Relaxed structures: Hf2ZrVS8

In Hf2ZrVS8, every S atom was replaced by Se or Te. Each began in the structure of Hf2ZrVS8, and the atoms and the lattice relaxed within its symmetry.

Hf2ZrVSe8 (P-3m1), held on the lattice of Hf2ZrVS8, spin-polarized, relaxed in PBE+D3(BJ):
{"group": "P-3m1", "cell": {"a": 3.538, "c": 22.586}, "sites": [["Hf", "2c", 0, 0, 0.2443], ["Se", "2d", "1/3", "2/3", 0.0635], ["Se", "2d", "1/3", "2/3", 0.3166], ["Se", "2d", "1/3", "2/3", 0.5735], ["Se", "2d", "1/3", "2/3", 0.8285], ["V", "1a", 0, 0, 0], ["Zr", "1b", 0, 0, 0.5]]}
